Crystal record: ZnCd3As8 (C222)

This crystal was derived from CdAs2 (I4122) by replacing 25% of the Cd by Zn in an ordered pattern.

Method
PBEsol: plane-wave DFT, gave the structure
PET-OMat-S: machine-learned potential, relaxed for itself

Computing times, on virtual CPUs of a shared Intel Xeon (Granite Rapids) server
Method | k-points | One run
PBEsol | 6×4×4 | 3.2 min on 1 CPU
PET-OMat-S | n/a | under 1 s on 1 CPU
One run is the wall time to compute the 12-atom cell from scratch, at fixed geometry with those k-points, plus any analysis of its bands, orbitals and charges, which differs between methods.

Structure
data_ZnCd3As8
_symmetry_space_group_name_H-M 'C222'
_symmetry_Int_Tables_number 21
_cell_length_a 10.983
_cell_length_b 11.249
_cell_length_c 4.583
_cell_angle_alpha 90
_cell_angle_beta 90
_cell_angle_gamma 90
loop_
_atom_site_label
_atom_site_fract_x
_atom_site_fract_y
_atom_site_fract_z
As1 0.1576 0.0962 0.1234
As2 0.3563 0.0941 0.3638
Zn1 0 0.5 0
Cd1 0 0 0.5
Cd2 0.25 0.25 0.7331

Zn has 4 As at 2.53 Å; Cd has 4 As at 2.67 to 2.70 Å.

Stability
At 0 K, PBEsol finds no imaginary vibration at the zone centre.

Properties
Property | Method and value
Band gap (eV) | PBEsol gives 0.27
Formation energy (eV/atom) | PBEsol gives −0.045, PET-OMat-S gives −0.058
Volume per atom (Å³) | PBEsol gives 23.59, PET-OMat-S gives 25.51
Bulk modulus (GPa) | PBEsol gives 47, PET-OMat-S gives 36
Shear modulus (GPa) | PBEsol gives 22, PET-OMat-S gives 18
Debye temperature from elasticity (K) | PBEsol gives 226, PET-OMat-S gives 207

The PBEsol gap is so narrow that the bands may be crossed or inverted.